Relaxed structures: Ga4Al2P3As3

A uniaxial stress strained Ga4Al2P3As3 along [100]. Positive strain is tensile. Indices refer to the conventional cell of the ordered crystal (Pm). The atoms and the rest of the lattice relaxed, so that the only stress is the imposed one.

Ga4Al2P3As3 (Pm), +1.2% uniaxial strain along [100], relaxed in r2SCAN (VASP):
{"group": "Pm", "cell": {"a": 6.894, "b": 3.923, "c": 9.615, "beta": 90.2}, "sites": [["Al", "1b", 0.1604, 0.5, 0.6651], ["Al", "1b", 0.8342, 0.5, 0.3387], ["As", "1a", 0.3315, 0, 0.0858], ["As", "1b", 0.4988, 0.5, 0.7471], ["As", "1b", 0.8351, 0.5, 0.0838], ["Ga", "1a", 0.0002, 0, 0.9929], ["Ga", "1a", 0.3326, 0, 0.3412], ["Ga", "1a", 0.6737, 0, 0.6632], ["Ga", "1b", 0.5018, 0.5, 0.0006], ["P", "1a", 0.0001, 0, 0.7461], ["P", "1a", 0.6672, 0, 0.4163], ["P", "1b", 0.1644, 0.5, 0.4191]]}

Ga4Al2P3As3 (Pm), +1.2% uniaxial strain along [100], relaxed in PBEsol (VASP):
{"group": "Pm", "cell": {"a": 6.885, "b": 3.92, "c": 9.602, "beta": 90.21}, "sites": [["Al", "1b", 0.1599, 0.5, 0.665], ["Al", "1b", 0.8343, 0.5, 0.339], ["As", "1a", 0.3316, 0, 0.0859], ["As", "1b", 0.499, 0.5, 0.7471], ["As", "1b", 0.8353, 0.5, 0.0836], ["Ga", "1a", 0.0005, 0, 0.9928], ["Ga", "1a", 0.3328, 0, 0.3414], ["Ga", "1a", 0.6736, 0, 0.6632], ["Ga", "1b", 0.5019, 0.5, 0.0007], ["P", "1a", 0.6666, 0, 0.4165], ["P", "1a", 0.9993, 0, 0.7461], ["P", "1b", 0.1652, 0.5, 0.4187]]}

Ga4Al2P3As3 (Pm), +2.4% uniaxial strain along [100], relaxed in r2SCAN (VASP):
{"group": "Pm", "cell": {"a": 6.975, "b": 3.911, "c": 9.596, "beta": 90.43}, "sites": [["Al", "1b", 0.1606, 0.5, 0.6653], ["Al", "1b", 0.8346, 0.5, 0.339], ["As", "1a", 0.3313, 0, 0.0856], ["As", "1b", 0.4981, 0.5, 0.7466], ["As", "1b", 0.8345, 0.5, 0.0835], ["Ga", "1a", 0.0009, 0, 0.9935], ["Ga", "1a", 0.3333, 0, 0.3415], ["Ga", "1a", 0.674, 0, 0.6635], ["Ga", "1b", 0.5024, 0.5, 0.0007], ["P", "1a", 0.6669, 0, 0.4161], ["P", "1a", 0.9993, 0, 0.7459], ["P", "1b", 0.1641, 0.5, 0.4188]]}

Ga4Al2P3As3 (Pm), +2.4% uniaxial strain along [100], relaxed in PBEsol (VASP):
{"group": "Pm", "cell": {"a": 6.967, "b": 3.907, "c": 9.581, "beta": 90.46}, "sites": [["Al", "1b", 0.1604, 0.5, 0.6653], ["Al", "1b", 0.8348, 0.5, 0.3394], ["As", "1a", 0.3312, 0, 0.0856], ["As", "1b", 0.4985, 0.5, 0.7467], ["As", "1b", 0.8347, 0.5, 0.0833], ["Ga", "1a", 0.001, 0, 0.9932], ["Ga", "1a", 0.3332, 0, 0.3416], ["Ga", "1a", 0.6741, 0, 0.6634], ["Ga", "1b", 0.5025, 0.5, 0.0009], ["P", "1a", 0.6661, 0, 0.4162], ["P", "1a", 0.9986, 0, 0.7459], ["P", "1b", 0.1649, 0.5, 0.4184]]}

Ga4Al2P3As3 (Pm), +3.6% uniaxial strain along [100], relaxed in r2SCAN (VASP):
{"group": "Pm", "cell": {"a": 7.057, "b": 3.9, "c": 9.576, "beta": 90.64}, "sites": [["Al", "1b", 0.1611, 0.5, 0.6656], ["Al", "1b", 0.8351, 0.5, 0.3394], ["As", "1a", 0.3307, 0, 0.0851], ["As", "1b", 0.4979, 0.5, 0.7462], ["As", "1b", 0.8336, 0.5, 0.0834], ["Ga", "1a", 0.0008, 0, 0.9939], ["Ga", "1a", 0.3337, 0, 0.3415], ["Ga", "1a", 0.6746, 0, 0.6637], ["Ga", "1b", 0.5028, 0.5, 0.0009], ["P", "1a", 0.6667, 0, 0.4158], ["P", "1a", 0.9989, 0, 0.7458], ["P", "1b", 0.1639, 0.5, 0.4185]]}

Ga4Al2P3As3 (Pm), +3.6% uniaxial strain along [100], relaxed in PBEsol (VASP):
{"group": "Pm", "cell": {"a": 7.049, "b": 3.896, "c": 9.561, "beta": 90.68}, "sites": [["Al", "1b", 0.1609, 0.5, 0.6657], ["Al", "1b", 0.8351, 0.5, 0.3398], ["As", "1a", 0.3309, 0, 0.0852], ["As", "1b", 0.4982, 0.5, 0.7463], ["As", "1b", 0.8342, 0.5, 0.0831], ["Ga", "1a", 0.0015, 0, 0.9936], ["Ga", "1a", 0.3334, 0, 0.3419], ["Ga", "1a", 0.6746, 0, 0.6637], ["Ga", "1b", 0.5032, 0.5, 0.0011], ["P", "1a", 0.6655, 0, 0.4159], ["P", "1a", 0.9981, 0, 0.7457], ["P", "1b", 0.1644, 0.5, 0.4181]]}

Ga4Al2P3As3 (Pm), +3.6% uniaxial strain along [100], other dimensions held, relaxed in r2SCAN (VASP):
{"group": "Pm", "cell": {"a": 7.057, "b": 3.936, "c": 9.629, "beta": 90.04}, "sites": [["Al", "1b", 0.1611, 0.5, 0.3345], ["Al", "1b", 0.8353, 0.5, 0.6608], ["As", "1a", 0.3304, 0, 0.9148], ["As", "1b", 0.4981, 0.5, 0.2536], ["As", "1b", 0.8333, 0.5, 0.9166], ["Ga", "1a", 0.0003, 0, 0.0062], ["Ga", "1a", 0.3339, 0, 0.6585], ["Ga", "1a", 0.6747, 0, 0.3363], ["Ga", "1b", 0.5022, 0.5, 0.9991], ["P", "1a", 0.6673, 0, 0.5841], ["P", "1a", 0.9992, 0, 0.2542], ["P", "1b", 0.1641, 0.5, 0.5813]]}

Ga4Al2P3As3 (Pm), +3.6% uniaxial strain along [100], other dimensions held, relaxed in PBEsol (VASP):
{"group": "Pm", "cell": {"a": 7.049, "b": 3.934, "c": 9.62, "beta": 90.06}, "sites": [["Al", "1b", 0.1608, 0.5, 0.3344], ["Al", "1b", 0.8351, 0.5, 0.6604], ["As", "1a", 0.3309, 0, 0.9148], ["As", "1b", 0.4983, 0.5, 0.2535], ["As", "1b", 0.8341, 0.5, 0.9169], ["Ga", "1a", 0.0013, 0, 0.0065], ["Ga", "1a", 0.3334, 0, 0.6583], ["Ga", "1a", 0.6745, 0, 0.3364], ["Ga", "1b", 0.503, 0.5, 0.999], ["P", "1a", 0.666, 0, 0.5839], ["P", "1a", 0.9983, 0, 0.2543], ["P", "1b", 0.1644, 0.5, 0.5816]]}
